Computed properties of WMo3Se12 (Pm)

This crystal was derived from WMo3O12 (Pm; itself made from MoO3 by substitution) by replacing O by Se.

rVV10: plane-wave DFT (our DFT code), gave the structure
HSE06@PBE: hybrid DFT (GPAW), at the rVV10 geometry
r2SCAN+rVV10: meta-GGA DFT (VASP), at the rVV10 geometry

Computing times, on virtual CPUs of a shared Intel Xeon (Granite Rapids) server
Method | k-points | One run
rVV10 (our DFT code) | 5×5×2 | 4.1 min on 2 CPUs
r2SCAN+rVV10 (VASP) | 5×5×2 | not given
HSE06@PBE (GPAW) | 3×3×1 | not given
One run is the wall time to compute the 16-atom cell from scratch, at fixed geometry with those k-points, plus any analysis of its bands, orbitals and charges, which differs between methods.

The cell's proportions changed by 73% as it relaxed. The HSE06@PBE k-mesh misses a band edge, which was reached by a step of 0.20 eV along the rVV10 bands. Spin-orbit coupling is left out of the properties listed below, though the crystal holds W. In r2SCAN+rVV10, the conduction edge lies off the points of symmetry and was only roughly located, which at times puts the electron mass 10% or more off. The geometry comes from the rVV10 functional, which tends to make lattice constants too large, by up to about 3%.

Monoclinic, Pm (No. 6), with a = 6.687 Å, b = 4.759 Å, c = 13.994 Å, β = 90.1°
Se 1b (0.441, 1/2, 0.7598), 1a (0.546, 0, 0.2362), 1a (0.946, 0, 0.7400), 1b (0.044, 1/2, 0.2652), 1b (0.510, 1/2, 0.4258), 1a (0.500, 0, 0.5693), 1a (0.006, 0, 0.0742), 1b (0.996, 1/2, 0.9314), 1b (0.020, 1/2, 0.5807), 1a (0.515, 0, 0.9139), 1a (0.989, 0, 0.4068), 1b (0.484, 1/2, 0.0956)
Mo 1b (0.360, 1/2, 0.6010), 1a (0.645, 0, 0.3931), 1b (0.141, 1/2, 0.1084)
W 1a (0.858, 0, 0.8985)

Property | Method and value
Band gap (eV) | rVV10 gives 0.31, HSE06@PBE gives 0.83, r2SCAN+rVV10 gives 0.41
Formation energy (eV/atom) | rVV10 gives −0.073
Volume per atom (Å³) | rVV10 gives 27.83
Harmonic-mean electron mass (m_e) | r2SCAN+rVV10 gives 0.794

In rVV10 the gap is nearly direct; the valence edge is mainly Se p and Mo d; the conduction edge is mainly Mo d.